Relaxed structures: In2AlSb3

In In2AlSb3, one In atom in 10 was replaced by Mg or Sn. All runs used one cell of 30 atoms, in which the atoms and the lattice relaxed.

In2AlSb3 (Cm), relaxed in r2SCAN:
{"group": "Cm", "cell": {"a": 7.867, "b": 13.618, "c": 4.539, "beta": 125.2}, "sites": [["Al", "2a", 0.0001, 0.5, 0.9999], ["In", "4b", 0.4997, 0.3353, 0.9998], ["Sb", "2a", 0.2289, 0.5, 0.7287], ["Sb", "4b", 0.2608, 0.1603, 0.7609]]}

Mg substituting for In in In2AlSb3 (Cm), 1 in 10, relaxed in r2SCAN:
30
Lattice="6.7817 6.8155 3.2358 -6.7828 6.8176 -3.2379 -9.0092 -0.0002 6.4021" pbc="T T T"
Sb -6.792 6.835 -1.517
In 0.004 2.288 0.01
Al -9.047 6.819 -0.003
Al -4.553 6.798 -0.015
In -0.004 11.386 0.012
Sb -9.021 4.616 1.503
Sb -4.456 4.644 1.529
Sb -9.01 9.017 1.478
Sb -4.499 9.004 1.51
Sb 0.001 8.99 1.524
Sb -0.029 4.64 1.551
In -11.291 4.566 3.191
In -6.741 4.57 3.173
Mg -2.259 4.568 3.243
In 2.242 4.571 3.206
In -6.786 9.044 3.186
In -2.259 9.033 3.241
In -11.243 9.051 3.185
In 2.233 9.093 3.251
Sb -6.727 2.199 4.735
Sb -6.752 11.445 4.711
Sb -11.275 6.813 4.924
Sb -6.73 6.81 4.926
Sb -2.232 6.786 4.94
Sb 2.271 6.815 4.956
Al -9 6.789 6.396
Al -4.472 6.833 6.416
Al -0.008 6.837 6.428
Sb -4.475 4.63 7.944
Sb -4.498 9.006 7.968

Mg substituting for In in In2AlSb3 (Cm), 1 in 10, relaxed in PBEsol:
30
Lattice="6.7514 6.7832 3.2204 -6.7524 6.7852 -3.2224 -8.9652 -0.0001 6.364" pbc="T T T"
Sb -6.764 6.805 -1.518
In 0.005 2.28 0.006
Al -9.006 6.783 -0.008
Al -4.537 6.767 -0.019
In -0.002 11.331 0.012
Sb -8.979 4.59 1.495
Sb -4.433 4.619 1.52
Sb -0.031 4.615 1.546
Sb 0 8.948 1.515
Sb -8.966 8.973 1.471
Sb -4.477 8.964 1.501
In -11.24 4.545 3.17
In -6.708 4.547 3.151
Mg -2.249 4.545 3.231
In 2.233 4.548 3.187
In -11.188 9.008 3.168
In -6.751 9 3.168
In -2.248 8.992 3.222
In 2.219 9.049 3.234
Sb -6.69 2.194 4.711
Sb -6.718 11.387 4.683
Sb -11.223 6.78 4.892
Sb -6.694 6.776 4.892
Sb -2.219 6.757 4.911
Sb 2.263 6.781 4.925
Al -8.955 6.755 6.354
Al -4.449 6.802 6.38
Al -0.003 6.807 6.393
Sb -4.45 4.606 7.902
Sb -4.477 8.968 7.927

Sn substituting for In in In2AlSb3 (Cm), 1 in 10, relaxed in r2SCAN:
30
Lattice="6.8259 6.8391 3.2203 -6.8261 6.8494 -3.2415 -9.0925 -0.0098 6.4429" pbc="T T T"
Sb -6.819 6.848 -1.494
Al -9.094 6.826 -0.03
Al -4.545 6.856 -0.022
In -0.002 11.43 -0.009
Sb -9.09 4.655 1.527
Sb -4.586 4.652 1.505
Sb 0.028 4.651 1.51
Sb -4.549 9.04 1.52
Sb 0.006 9.038 1.529
Sb -9.096 8.978 1.555
In -11.372 4.589 3.198
In -6.832 4.583 3.233
Sn -2.279 4.578 3.235
In 2.287 4.585 3.229
In -11.39 9.091 3.217
In -6.805 9.088 3.222
In -2.272 9.115 3.198
In 2.286 9.079 3.205
Sb -6.828 11.488 4.743
Sb -6.821 2.184 4.754
Sb -11.369 6.832 4.95
Sb -6.816 6.836 4.964
Sb 2.282 6.84 4.962
Sb -2.269 6.9 4.985
In -9.102 2.225 6.433
Al -9.1 6.848 6.425
Al -4.552 6.83 6.448
Al 0.017 6.828 6.446
Sb -4.536 4.64 7.981
Sb -4.539 9.036 7.96

Sn substituting for In in In2AlSb3 (Cm), 1 in 10, relaxed in PBEsol:
30
Lattice="6.8021 6.8006 3.2054 -6.8022 6.8108 -3.2269 -9.0568 -0.0101 6.4052" pbc="T T T"
Sb -6.789 6.806 -1.487
In -0.011 2.219 -0.006
Al -9.059 6.791 -0.04
Al -4.521 6.818 -0.026
In -0.006 11.366 -0.009
Sb -9.053 4.628 1.517
Sb -4.568 4.621 1.501
Sb 0.031 4.621 1.508
Sb -9.063 8.94 1.541
Sb -4.533 8.991 1.516
Sb 0.009 8.992 1.527
In -11.328 4.562 3.175
In -6.808 4.556 3.215
Sn -2.27 4.556 3.211
In 2.28 4.558 3.217
In -11.351 9.043 3.19
In -6.783 9.04 3.202
In 2.284 9.026 3.186
In -2.262 9.063 3.177
Sb -6.8 2.171 4.728
Sb -6.801 11.42 4.721
Sb -11.322 6.796 4.912
Sb -6.793 6.798 4.933
Sb 2.277 6.803 4.935
Sb -2.259 6.855 4.954
Al -9.068 6.811 6.388
Al -4.537 6.787 6.408
Al 0.021 6.784 6.409
Sb -4.519 4.609 7.941
Sb -4.514 8.986 7.915
